AuInSb (P4/nmm)

The starting structure is that of AuIn2 (Fm-3m), with 1/2 of the In replaced by Sb in one ordered arrangement.

How was it computed?
r2SCAN: meta-GGA DFT (VASP), gave the structure
PBEsol: plane-wave DFT (VASP), relaxed for itself
SevenNet-0: machine-learned potential, relaxed for itself

Computing times, on virtual CPUs of a shared Intel Xeon server
Method | k-points | One run
r2SCAN (VASP) | 8×8×6 | not given
r2SCAN (GPAW) | 8×8×6 | 2.6 min on 8 CPUs
PBEsol (VASP) | 8×8×6 | not given
rSCAN (VASP) | 8×8×6 | not given
SevenNet-0 | n/a | under 1 s on 1 CPU
One run is the wall time to compute the 6-atom cell from scratch, at fixed geometry with those k-points, plus any analysis of its bands, orbitals and charges, which differs between methods.

The density of states is a broadened average over interpolated bands, and can be 20% or more from the value at the Fermi level itself.

Where are the atoms?
Tetragonal, P4/nmm (No. 129, origin choice 1), with a = 4.743 Å, c = 6.698 Å
In 2a (0, 0, 0)
Sb 2b (0, 0, 1/2)
Au 2c (0, 1/2, 0.238)

What does the calculation predict?
Formation energy (eV/atom): r2SCAN gives −0.096, PBEsol gives −0.103, SevenNet-0 gives −0.119
Volume per atom (Å³): r2SCAN gives 25.11, PBEsol gives 24.53, SevenNet-0 gives 26.08
Bulk modulus (GPa): PBEsol gives 79
Density of states at E_F (states/eV per atom): r2SCAN gives 0.33, PBEsol gives 0.35
Shear modulus (GPa): PBEsol gives 12
Debye temperature from elasticity (K): PBEsol gives 127
Highest phonon at Γ (cm⁻¹): PBEsol gives 138, SevenNet-0 gives 109

It has no band gap in r2SCAN. With 11×11×8 k-points in place of 8×8×6, r2SCAN gives a density of states at E_F of 0.30 states/eV per atom.

What is known of its stability?
At 0 K, PBEsol finds no imaginary vibration at the zone centre, though SevenNet-0 finds a vibration that is very soft or unstable.